HfRuNiAl (F-43m)

HfRuNiAl was built from HfRuCoAl (F-43m) by replacing Co by Ni.

Method
The geometry is from r2SCAN (our DFT code, 500 eV cutoff) under symmetry constraints. Values from the hybrid HSE06 (our DFT code), PBEsol (our DFT code) and the machine-learned potential PET-OMat-S follow a separate relaxation.

Computing times, on virtual CPUs of a shared AMD EPYC server
Method | k-points | One run
r2SCAN (our DFT code) | 11×11×11 | 29 s on 1 CPU
r2SCAN (VASP) | 11×11×11 | not given
PBEsol (our DFT code) | 11×11×11 | 22 s on 1 CPU
mBEEF (VASP) | 11×11×11 | not given
SCAN (VASP) | 11×11×11 | not given
r2SCAN+SOC (VASP) | 11×11×11 | not given
HSE06 (our DFT code) | 9×9×9 | 41 s on 4 CPUs
RPA@PBEsol (VASP) | n/a | not given
PET-OMat-S | n/a | under 1 s on 1 CPU
One run is the wall time to compute the 4-atom cell from scratch, at fixed geometry with those k-points, plus any analysis of its bands, orbitals and charges, which differs between methods. The RPA's time for a cell covers about twenty starts of its program, on the primitive cell and several k-meshes, which count as one run.

The properties listed below are for a state with no moment on Ni. The Fermi velocity is from interpolated bands, which at times puts it 10 to 20% too low. HSE06 tends to make a metal's bands too wide and its moments too large, so a GGA is often nearer to measurement. The density of states is a broadened average over interpolated bands, and can be 20% or more from the value at the Fermi level itself.

Properties
Formation energy (eV/atom): r2SCAN gives −0.687, HSE06 gives −0.741, PBEsol gives −0.636, PET-OMat-S gives −0.650
Volume per atom (Å³): r2SCAN gives 14.56, HSE06 gives 14.54, PBEsol gives 14.39, PET-OMat-S gives 14.80
Bulk modulus (GPa): PBEsol gives 192, PET-OMat-S gives 174
Density of states at E_F (states/eV per atom): r2SCAN gives 0.63, HSE06 gives 0.54, PBEsol gives 0.64
Shear modulus (GPa): PBEsol gives 54, PET-OMat-S gives 45
Debye temperature from elasticity (K): PBEsol gives 314, PET-OMat-S gives 288
Highest phonon at Γ (cm⁻¹): r2SCAN gives 285, HSE06 gives 280, PBEsol gives 285, PET-OMat-S gives 271
Mean Fermi velocity (10⁵ m/s): r2SCAN gives 4.1, HSE06 gives 4.9, PBEsol gives 4.1

It has no band gap in r2SCAN, and the states at the Fermi level are mainly Ni d and Ru d. It has none in HSE06 either.

Stability
At 0 K, r2SCAN finds no imaginary vibration at the zone centre. The RPA's numerical error is about 5 meV per atom in a crystal with a clear gap and 15 in one without (40 in a magnetic metal), or at times three times that, so it doesn't resolve smaller differences. Its formation energies count from magnetic elements whose own energies can be 0.1 to 0.2 eV per atom off. In RPA@PBEsol (VASP), at the r2SCAN geometry and so with some strain energy, this crystal's formation energy from the elements is −0.633 eV/atom.

Structure
Cubic, F-43m (No. 216), with a = 6.153 Å
Al 4b (0, 0, 1/2)
Ni 4c (1/4, 1/4, 1/4)
Ru 4d (1/4, 1/4, 3/4)
Hf 4a (0, 0, 0)